Relaxed structures: HgSnSTe

In HgSnSTe at 1.5 GPa, every Sn atom was replaced by Ca, Mn or Pb. Each began in the structure of HgSnSTe, and the atoms and the lattice relaxed at 1.5 GPa within its symmetry.

HgCaSTe (P4/mmm), at 1.5 GPa, relaxed in PBE (VASP):
{"group": "P4/mmm", "cell": {"a": 4.082, "c": 6.383}, "sites": [["Ca", "1a", 0, 0, 0], ["Hg", "1d", 0.5, 0.5, 0.5], ["S", "1c", 0.5, 0.5, 0], ["Te", "1b", 0, 0, 0.5]]}

HgMnSTe (P4/mmm), at 1.5 GPa, spin-polarized, relaxed in PBE (VASP):
{"group": "P4/mmm", "cell": {"a": 4.023, "c": 5.773}, "sites": [["Hg", "1d", 0.5, 0.5, 0.5], ["Mn", "1a", 0, 0, 0], ["S", "1c", 0.5, 0.5, 0], ["Te", "1b", 0, 0, 0.5]]}

HgPbSTe (P4/mmm), at 1.5 GPa, relaxed in PBE (VASP):
{"group": "P4/mmm", "cell": {"a": 4.162, "c": 6.415}, "sites": [["Hg", "1d", 0.5, 0.5, 0.5], ["Pb", "1a", 0, 0, 0], ["S", "1c", 0.5, 0.5, 0], ["Te", "1b", 0, 0, 0.5]]}
